SrCaMgAsBi (Cmc21)

SrCaMgAsBi was derived from SrCaMgAsSb (Cmc21) by replacing Sb by Bi.

Method
The geometry is from r2SCAN (VASP, 450 eV cutoff) under symmetry constraints. Single-point runs followed with the hybrid HSE06 (VASP). Values from PBEsol (VASP) follow a separate relaxation.

Computing times, on virtual CPUs of a shared Intel Xeon server
Method | k-points | One run
r2SCAN (VASP) | 6×3×6 | not given
PBEsol (VASP) | 6×3×6 | not given
GLLB-SC (GPAW) | 6×3×6 | 8.6 min on 2 CPUs
HSE06 (VASP) | 3×2×3 | not given
DD-RSH-CAM (VASP) | 3×2×3 | not given
One run is the wall time to compute the 10-atom cell from scratch, at fixed geometry with those k-points, plus any analysis of its bands, orbitals and charges, which differs between methods. One run of DD-RSH-CAM (VASP) leaves out the run for its permittivity.

Spin-orbit coupling is left out of the properties listed below, though the crystal holds Bi. The thermal expansion is from quasi-harmonic theory to first order, for the perfect crystal. Against 74 measured crystals, r2SCAN's mean coefficient was typically 10% off, and one time in ten 30% or more. PBEsol's was no worse, at 9% and 21%. The phonons were computed in supercells, with k-meshes of their own. The learned potential's expansion is only a rough guide: typically 10% off PBEsol's, and at times a third or more.

Properties
Method | Band gap (eV) | Formation energy (eV/atom) | Volume per atom (Å³) | Mean linear thermal expansion coefficient at 300 K (10⁻⁶/K)
r2SCAN | 1.19 | −1.117 | 30.45 | 13.3
HSE06 | 1.33 | n/a | n/a | n/a
PBEsol | 0.76 | −0.941 | 29.57 | 13.6

In r2SCAN the gap is nearly direct; the valence edge is mainly Bi p. GLLB-SC in the program GPAW disagrees on the band gap, giving 1.80 eV.

Stability
At 0 K, r2SCAN finds no imaginary vibration at the zone centre.

Structure
The crystal is orthorhombic (Cmc21). Its primitive cell in extended XYZ format, in Å:
10
Lattice="4.5349 0 0 0 0 7.8023 2.2674 -8.6064 0" pbc="T T T"
Mg 2.267 -1.657 5.394
Mg 4.535 -6.95 1.493
Ca 2.267 -7.997 6.721
Ca 4.535 -0.61 2.82
As 2.267 -5.738 0.798
As 4.535 -2.868 4.699
Sr 2.267 -4.914 3.83
Sr 4.535 -3.692 7.732
Bi 2.267 -1.175 0.541
Bi 4.535 -7.431 4.442